Crystal record: BaSrCa2I8 (Immm)

This crystal was modelled from SrCaCl4 (Cmmm) by replacing Cl by I, then replacing 50% of the Sr by Ba in an ordered pattern.

How was it computed?
Structure relaxed by r2SCAN in our DFT code. Also run on that structure: the hybrid HSE06 (our DFT code) and the hybrid HSE12+SOC (our DFT code). Relaxed separately: PBEsol (our DFT code).

Computing times, on virtual CPUs of a shared AMD EPYC server
Method | k-points | One run
r2SCAN (our DFT code) | 4×4×4 | 82 s on 2 CPUs
PBEsol (our DFT code) | 4×4×4 | 65 s on 1 CPU
MGGAC (VASP) | 4×4×4 | not given
revTPSS (VASP) | 4×4×4 | not given
HSE12+SOC (our DFT code) | 2×2×2 | 96 s on 6 CPUs
HSE06 (our DFT code) | 2×2×2 | 33 s on 2 CPUs
HSE06+BSE (VASP) | 3×3×3 | not given
One run is the wall time to compute the 12-atom cell from scratch, at fixed geometry with those k-points, plus any analysis of its bands, orbitals and charges, which differs between methods. The time of a method with +BSE in its name includes its semilocal bands and screening, but not the run whose gap it borrows.

The formation energy's elemental references include the I2 molecule. HSE12 is a refit of the screened hybrid HSE06, with more exact exchange.

Where are the atoms?
Orthorhombic, Immm (No. 71), with a = 9.721 Å, b = 10.857 Å, c = 10.864 Å
I 8n (0.261, 0.2106, 0), 4j (0, 1/2, 0.1908), 4i (0, 0, 0.3143)
Ca 4f (0.249, 1/2, 0)
Ba 2a (0, 0, 0)
Sr 2b (1/2, 0, 0)

Ba has 6 I at 3.41 Å; Sr has 6 I at 3.26 to 3.36 Å; Ca has 6 I at 3.14 to 3.19 Å.

What does the calculation predict?
Band gap (eV): r2SCAN gives 3.91, HSE06 gives 4.43, PBEsol gives 3.32, HSE12+SOC gives 4.64
Formation energy (eV/atom): r2SCAN gives −2.052, PBEsol gives −1.844
Volume per atom (Å³): r2SCAN gives 47.77, PBEsol gives 45.74
Harmonic-mean electron mass (m_e): r2SCAN gives 0.596, PBEsol gives 0.553
Harmonic-mean hole mass (m_e): r2SCAN gives 1.52, PBEsol gives 1.44
Mean electronic permittivity: r2SCAN gives 3.27, PBEsol gives 3.63

In r2SCAN the gap is direct in this ordered cell; the valence edge is mainly I p; the conduction edge is mainly Ba d, Sr d and Ca d. GLLB-SC in the program GPAW has no result, as it didn't converge within the allowed steps. Excitons were added by the Bethe-Salpeter equation (HSE06+BSE, in VASP), on PBEsol bands moved rigidly to the gap of HSE06. The equation's k-mesh and limited bands can put its refractive index 5% off, or 10% near the absorption edge. HSE06's gap is often 1 to 3 eV too narrow in a wide-gap crystal, and about 1 eV in a thin film, which puts the excitons too low by as much, and an index up to 15% too high. In HSE06+BSE, the mean refractive index at 589 nm is 2.10.

What is known of its stability?
At 0 K, r2SCAN finds a vibration that is very soft or unstable.